Computed properties of NaAg3Ge2S6 (P1)

This crystal was derived from Ag2GeS3 (Cmc21) by replacing 25% of the Ag by Na in an ordered pattern.

Method
Structure relaxed by r2SCAN in the program VASP. Also run on that structure: the hybrid r2SCAN0 (VASP). Relaxed separately: PBE (GPAW).

Computing times, on virtual CPUs of a shared server
Method | k-points | One run
r2SCAN (VASP) | 5×5×4 | not given
r2SCAN (GPAW) | 5×5×4 | 4.1 min on 8 CPUs
PBE (GPAW) | 5×5×4 | 3.2 min on 4 CPUs
rSCAN (GPAW) | 5×5×4 | 4.1 min on 8 CPUs
r2SCAN0 (VASP) | 3×3×2 | not given
One run is the wall time to compute the 12-atom cell from scratch, at fixed geometry with those k-points, plus any analysis of its bands, orbitals and charges, which differs between methods.

The formation energy's elemental references include the S8 molecule.

Structure
Triclinic, P1 (No. 1), with a = 6.326 Å, b = 7.019 Å, c = 7.053 Å, α = 118.7°, β = 91.5°, γ = 90.8°
S (0.829, 0.355, 0.348), (0.338, 0.651, 0.626), (0.348, 0.321, 0.051), (0.384, 0.059, 0.393), (0.892, 0.941, 0.620), (0.890, 0.651, 0.944)
Ge (0.974, 0.653, 0.646), (0.458, 0.337, 0.353)
Na (0.459, 0.685, 0.024)
Ag (0.941, 0.301, 0.966), (0.529, 0.051, 0.741), (0.993, 0.995, 0.289)

Na has 4 S at 2.72 to 2.79 Å; Ge has 4 S at 2.16 to 2.35 Å.

Stability
At 0 K, the machine-learned potential MACE-MPA-0 finds a vibration that is very soft or unstable.

Properties
Property | Method and value
Band gap (eV) | r2SCAN gives 1.36, r2SCAN0 gives 3.05, PBE gives 0.78
Formation energy (eV/atom) | r2SCAN gives −0.469, PBE gives −0.381
Volume per atom (Å³) | r2SCAN gives 22.87, PBE gives 23.71
Harmonic-mean electron mass (m_e) | r2SCAN gives 0.238, PBE gives 0.167
Harmonic-mean hole mass (m_e) | PBE gives 1.52

In r2SCAN the gap is indirect; the valence edge is mainly S p and Ag d; the conduction edge is mainly S s, Ge s and S p.